Computed properties of Re8Ge (I4/mmm)

Re8Ge was built from Mn8Ge (Fmmm) by replacing Mn by Re.

Method
Structure relaxed by r2SCAN in our DFT code. Relaxed separately: the hybrid HSE06 (our DFT code), PBEsol (our DFT code) and the machine-learned potential SevenNet-0.

Computing times, on virtual CPUs of a shared AMD EPYC server
Method | k-points | One run
r2SCAN (our DFT code) | 10×10×10 | 72 s on 1 CPU
r2SCAN (GPAW) | 10×10×10 | not given
PBEsol (our DFT code) | 10×10×10 | 70 s on 1 CPU
r2SCAN+rVV10 (our DFT code) | 10×10×10 | 66 s on 1 CPU
HSE06 (our DFT code) | 10×10×10 | 80 s on 16 CPUs
SevenNet-0 | n/a | under 1 s on 1 CPU
One run is the wall time to compute the 9-atom cell from scratch, at fixed geometry with those k-points, plus any analysis of its bands, orbitals and charges, which differs between methods.

HSE06 tends to make a metal's bands too wide and its moments too large, so a GGA is often nearer to measurement. The density of states is a broadened average over interpolated bands, and can be 20% or more from the value at the Fermi level itself.

Structure
The crystal is tetragonal, I4/mmm (No. 139), with a = 8.256 Å, c = 3.917 Å. Its sites are Re 8h (0.326, 0.326, 0), 8i (0, 0.342, 0); Ge 2a (0, 0, 0).

Stability
At 0 K, PBEsol finds no imaginary vibration at the zone centre, though SevenNet-0 finds it unstable against strain. In r2SCAN it is unstable against its elements.

Properties
Property | Method and value
Formation energy (eV/atom) | r2SCAN gives 0.122, PBEsol gives 0.106, SevenNet-0 gives 0.111
Volume per atom (Å³) | r2SCAN gives 14.84, HSE06 gives 14.73, PBEsol gives 14.67, SevenNet-0 gives 14.97
Bulk modulus (GPa) | PBEsol gives 314
Density of states at E_F (states/eV per atom) | r2SCAN gives 0.66, HSE06 gives 0.46, PBEsol gives 0.72
Shear modulus (GPa) | PBEsol gives 112
Debye temperature from elasticity (K) | PBEsol gives 325
Highest phonon at Γ (cm⁻¹) | PBEsol gives 208, SevenNet-0 gives 162

It has no band gap in r2SCAN, and the states at the Fermi level are mainly Re d. It has none in HSE06 either.